Relaxed structures: Ag2CuAsS4

In Ag2CuAsS4, one Ag atom in 10 (site 1 of 2) was replaced by Ca or Zn. All runs used one cell of 40 atoms, in which the atoms and the lattice relaxed.

Ag2CuAsS4 (I-4), relaxed in vdW-DF2 (VASP):
{"group": "I-4", "cell": {"a": 5.922, "c": 10.839}, "sites": [["Ag", "2a", 0, 0, 0], ["Ag", "2d", 0, 0.5, 0.75], ["As", "2c", 0, 0.5, 0.25], ["Cu", "2b", 0, 0, 0.5], ["S", "8g", 0.2048, 0.7439, 0.3752]]}

Ag2CuAsS4 (I-4), relaxed in r2SCAN+D3(BJ)-ATM (our DFT code):
{"group": "I-4", "cell": {"a": 5.675, "c": 10.277}, "sites": [["Ag", "2a", 0, 0, 0], ["Ag", "2d", 0, 0.5, 0.75], ["As", "2c", 0, 0.5, 0.25], ["Cu", "2b", 0, 0, 0.5], ["S", "8g", 0.2051, 0.743, 0.375]]}

Ca substituting for Ag (site 1 of 2) in Ag2CuAsS4 (I-4), 1 in 10, relaxed in r2SCAN (our DFT code):
{"group": "I-4", "cell": {"a": 12.804, "c": 10.441}, "sites": [["Ag", "2d", 0, 0.5, 0.75], ["Ag", "8g", 0.0998, 0.7983, 0.254], ["Ag", "8g", 0.1003, 0.2998, 0.4968], ["As", "2c", 0, 0.5, 0.25], ["As", "8g", 0.1017, 0.7962, 0.7452], ["Ca", "2a", 0, 0, 0], ["Cu", "2b", 0, 0, 0.5], ["Cu", "8g", 0.1011, 0.3025, 0.0048], ["S", "8g", 0.0343, 0.6393, 0.127], ["S", "8g", 0.0423, 0.1759, 0.8667], ["S", "8g", 0.0612, 0.1329, 0.3752], ["S", "8g", 0.0646, 0.6586, 0.6208], ["S", "8g", 0.2349, 0.2383, 0.1233]]}

Ca substituting for Ag (site 1 of 2) in Ag2CuAsS4 (I-4), 1 in 10, relaxed in PBEsol (our DFT code):
{"group": "I-4", "cell": {"a": 12.57, "c": 10.5}, "sites": [["Ag", "2c", 0, 0.5, 0.25], ["Ag", "8g", 0.0983, 0.8002, 0.7473], ["Ag", "8g", 0.1009, 0.3001, 0.5022], ["As", "2d", 0, 0.5, 0.75], ["As", "8g", 0.1029, 0.7955, 0.2553], ["Ca", "2a", 0, 0, 0], ["Cu", "2b", 0, 0, 0.5], ["Cu", "8g", 0.1004, 0.3025, 0.995], ["S", "8g", 0.0369, 0.6426, 0.8741], ["S", "8g", 0.0444, 0.1762, 0.1339], ["S", "8g", 0.059, 0.1349, 0.6225], ["S", "8g", 0.0626, 0.6553, 0.3807], ["S", "8g", 0.2367, 0.2426, 0.8774]]}

Ca substituting for Ag (site 1 of 2) in Ag2CuAsS4 (I-4), 1 in 10, relaxed in vdW-DF2 (VASP):
{"group": "I-4", "cell": {"a": 13.287, "c": 10.938}, "sites": [["Ag", "2c", 0, 0.5, 0.25], ["Ag", "8g", 0.099, 0.8004, 0.7489], ["Ag", "8g", 0.1005, 0.3002, 0.5025], ["As", "2d", 0, 0.5, 0.75], ["As", "8g", 0.1026, 0.7969, 0.2534], ["Ca", "2a", 0, 0, 0], ["Cu", "2b", 0, 0, 0.5], ["Cu", "8g", 0.1028, 0.3038, 0.9957], ["S", "8g", 0.0336, 0.6391, 0.8738], ["S", "8g", 0.0406, 0.1735, 0.1281], ["S", "8g", 0.0605, 0.1332, 0.6242], ["S", "8g", 0.0645, 0.6587, 0.378], ["S", "8g", 0.2357, 0.2412, 0.8762]]}

Ca substituting for Ag (site 1 of 2) in Ag2CuAsS4 (I-4), 1 in 10, relaxed in r2SCAN+D3(BJ)-ATM (our DFT code):
{"group": "I-4", "cell": {"a": 12.758, "c": 10.367}, "sites": [["Ag", "2d", 0, 0.5, 0.75], ["Ag", "8g", 0.0996, 0.7985, 0.2539], ["Ag", "8g", 0.1003, 0.2998, 0.4968], ["As", "2c", 0, 0.5, 0.25], ["As", "8g", 0.1018, 0.796, 0.7451], ["Ca", "2a", 0, 0, 0], ["Cu", "2b", 0, 0, 0.5], ["Cu", "8g", 0.1009, 0.3023, 0.0051], ["S", "8g", 0.0347, 0.6396, 0.1269], ["S", "8g", 0.0425, 0.1758, 0.8666], ["S", "8g", 0.0611, 0.133, 0.3754], ["S", "8g", 0.0646, 0.6582, 0.6205], ["S", "8g", 0.2352, 0.2386, 0.1233]]}

Zn substituting for Ag (site 1 of 2) in Ag2CuAsS4 (I-4), 1 in 10, relaxed in r2SCAN (our DFT code):
{"group": "I-4", "cell": {"a": 12.675, "c": 10.415}, "sites": [["Ag", "2c", 0, 0.5, 0.25], ["Ag", "8g", 0.0968, 0.3032, 0.4969], ["Ag", "8g", 0.0992, 0.8007, 0.7552], ["As", "2d", 0, 0.5, 0.75], ["As", "8g", 0.1043, 0.8024, 0.2503], ["Cu", "2b", 0, 0, 0.5], ["Cu", "8g", 0.1022, 0.2953, 0.0004], ["S", "8g", 0.032, 0.6383, 0.8766], ["S", "8g", 0.0373, 0.1565, 0.1148], ["S", "8g", 0.059, 0.1363, 0.6231], ["S", "8g", 0.0696, 0.6608, 0.3722], ["S", "8g", 0.2369, 0.2424, 0.8735], ["Zn", "2a", 0, 0, 0]]}

Zn substituting for Ag (site 1 of 2) in Ag2CuAsS4 (I-4), 1 in 10, relaxed in PBEsol (our DFT code):
{"group": "I-4", "cell": {"a": 12.462, "c": 10.452}, "sites": [["Ag", "2c", 0, 0.5, 0.25], ["Ag", "8g", 0.097, 0.3033, 0.4966], ["Ag", "8g", 0.0979, 0.8014, 0.7546], ["As", "2d", 0, 0.5, 0.75], ["As", "8g", 0.104, 0.8017, 0.2509], ["Cu", "2b", 0, 0, 0.5], ["Cu", "8g", 0.1022, 0.2954, 0.999], ["S", "8g", 0.0342, 0.6414, 0.8779], ["S", "8g", 0.0406, 0.1563, 0.1151], ["S", "8g", 0.057, 0.1381, 0.6211], ["S", "8g", 0.0681, 0.6573, 0.3745], ["S", "8g", 0.2392, 0.2452, 0.874], ["Zn", "2a", 0, 0, 0]]}

Zn substituting for Ag (site 1 of 2) in Ag2CuAsS4 (I-4), 1 in 10, relaxed in vdW-DF2 (VASP):
{"group": "I-4", "cell": {"a": 13.157, "c": 10.944}, "sites": [["Ag", "2c", 0, 0.5, 0.25], ["Ag", "8g", 0.0966, 0.3047, 0.4942], ["Ag", "8g", 0.097, 0.8014, 0.753], ["As", "2d", 0, 0.5, 0.75], ["As", "8g", 0.1037, 0.8018, 0.2519], ["Cu", "2b", 0, 0, 0.5], ["Cu", "8g", 0.1019, 0.2929, 0.9977], ["S", "8g", 0.0323, 0.6389, 0.8762], ["S", "8g", 0.0398, 0.1552, 0.1139], ["S", "8g", 0.0602, 0.137, 0.6207], ["S", "8g", 0.0714, 0.6592, 0.3741], ["S", "8g", 0.237, 0.2423, 0.8716], ["Zn", "2a", 0, 0, 0]]}

Zn substituting for Ag (site 1 of 2) in Ag2CuAsS4 (I-4), 1 in 10, relaxed in r2SCAN+D3(BJ)-ATM (our DFT code):
{"group": "I-4", "cell": {"a": 12.629, "c": 10.346}, "sites": [["Ag", "2c", 0, 0.5, 0.25], ["Ag", "8g", 0.0968, 0.3032, 0.497], ["Ag", "8g", 0.0993, 0.8007, 0.7554], ["As", "2d", 0, 0.5, 0.75], ["As", "8g", 0.1044, 0.8025, 0.2502], ["Cu", "2b", 0, 0, 0.5], ["Cu", "8g", 0.1022, 0.2953, 0.0008], ["S", "8g", 0.0321, 0.6386, 0.877], ["S", "8g", 0.0373, 0.1565, 0.1149], ["S", "8g", 0.0586, 0.1365, 0.623], ["S", "8g", 0.0694, 0.6606, 0.3722], ["S", "8g", 0.2371, 0.2427, 0.8738], ["Zn", "2a", 0, 0, 0]]}
